Computed properties of La2Cu3IrPb4 (P-4m2)

La2Cu3IrPb4 was derived from La2Cu3IrGe4 (P-4m2) by replacing Ge by Pb.

How was it computed?
We optimised the atoms and lattice with plane-wave r2SCAN in our DFT code, keeping the symmetry. For comparison we relaxed it with the hybrid HSE06 (our DFT code) and PBEsol (our DFT code).

Computing times, on virtual CPUs of a shared AMD EPYC server
Method | k-points | One run
r2SCAN (our DFT code) | 8×8×4 | 2.4 min on 1 CPU
r2SCAN (VASP) | 8×8×4 | not given
PBEsol (our DFT code) | 8×8×4 | 2 min on 1 CPU
r2SCAN+SOC (our DFT code) | 8×8×4 | 2.2 min on 4 CPUs
HSE06 (our DFT code) | 8×8×4 | 1.7 min on 12 CPUs
One run is the wall time to compute the 10-atom cell from scratch, at fixed geometry with those k-points, plus any analysis of its bands, orbitals and charges, which differs between methods.

A machine-learned potential finds that this structure, once disturbed, distorts and gains at least 39 meV per atom. HSE06 tends to make a metal's bands too wide and its moments too large, so a GGA is often nearer to measurement. The density of states is a broadened average over interpolated bands, and can be 20% or more from the value at the Fermi level itself.

Where are the atoms?
data_La2Cu3IrPb4
_symmetry_space_group_name_H-M 'P-4m2'
_symmetry_Int_Tables_number 115
_cell_length_a 4.681
_cell_length_b 4.681
_cell_length_c 10.65
_cell_angle_alpha 90
_cell_angle_beta 90
_cell_angle_gamma 90
loop_
_atom_site_label
_atom_site_fract_x
_atom_site_fract_y
_atom_site_fract_z
Cu1 0.5 0.5 0
Cu2 0.5 0 0.3701
Pb1 0.5 0.5 0.5
Pb2 0 0 0.5
Pb3 0.5 0 0.1286
La1 0 0.5 0.2233
Ir1 0 0 0

What is known of its stability?
At 0 K, PBEsol finds it unstable, with imaginary vibration at the zone centre (down to 53i cm⁻¹).

What does the calculation predict?
Method | Formation energy (eV/atom) | Volume per atom (Å³) | Density of states at E_F (states/eV per atom) | Highest phonon at Γ (cm⁻¹)
r2SCAN | −0.276 | 23.34 | 0.54 | n/a
HSE06 | −0.313 | 23.44 | 0.45 | 186
PBEsol | −0.189 | 22.72 | 0.57 | 199

It has no band gap in r2SCAN. It has none in HSE06 either. Local-orbital vdW-DF in the program SIESTA disagrees on the volume per atom, giving 25.76 Å³.